Crystal record: YCu3AsP (P3m1)

This crystal was built from YCu3P2 (P-3m1) by making a 1 + 1 superlattice of P and As (0001) planes (on the ordered crystal's own axes).

Method
We optimised the atoms and lattice with plane-wave r2SCAN in our DFT code, keeping the symmetry. For comparison we relaxed it with PBEsol (Quantum ESPRESSO), the machine-learned potential PET-MAD-S 1.6 and SCAN+rVV10 (VASP).

Computing times, on virtual CPUs of a shared AMD EPYC server
Method | k-points | One run
r2SCAN (our DFT code) | 10×10×5 | 64 s on 1 CPU
r2SCAN (VASP) | 10×10×5 | not given
PBEsol (Quantum ESPRESSO) | 10×10×5 | not given
SCAN+rVV10 (VASP) | 10×10×5 | not given
SCAN (GPAW) | 10×10×5 | not given
HSE06 (our DFT code) | 10×10×5 | 74 s on 6 CPUs
PET-MAD-S 1.6 | n/a | under 1 s on 1 CPU
One run is the wall time to compute the 6-atom cell from scratch, at fixed geometry with those k-points, plus any analysis of its bands, orbitals and charges, which differs between methods.

A machine-learned potential finds that this structure, once disturbed, distorts and gains at least 39 meV per atom. The formation energy's elemental references include orthorhombic P. SCAN+rVV10 is the meta-GGA SCAN with nonlocal correlation for dispersion forces. The density of states is a broadened average over interpolated bands, and can be 20% or more from the value at the Fermi level itself. A review of the runs doubts the density of states from SCAN+rVV10 (VASP), as the cell may not be fully relaxed.

Structure
{"space_group": "P3m1 (No. 156)", "abc_angstrom": [4.021, 4.021, 6.662], "angles": [90, 90, 120], "sites": [["As", "1c", 0.6667, 0.3333, 0.7535], ["P", "1b", 0.3333, 0.6667, 0.2661], ["Cu", "1a", 0, 0, 0.4919], ["Cu", "1c", 0.6667, 0.3333, 0.3377], ["Cu", "1b", 0.3333, 0.6667, 0.6408], ["Y", "1a", 0, 0, 0.0099]]}

Stability
At 0 K, PET-MAD-S 1.6 finds almost no stiffness against one strain.

Properties
Property | r2SCAN | PBEsol | PET-MAD-S 1.6 | SCAN+rVV10
Formation energy (eV/atom) | −0.607 | −0.559 | −0.613 | −0.605
Volume per atom (Å³) | 15.54 | 15.08 | 15.51 | 15.15
Density of states within 0.4 eV of E_F (states/eV per atom) | 0.09 | 0.12 | n/a | 0.10

It has no band gap in r2SCAN. It has none in HSE06 either.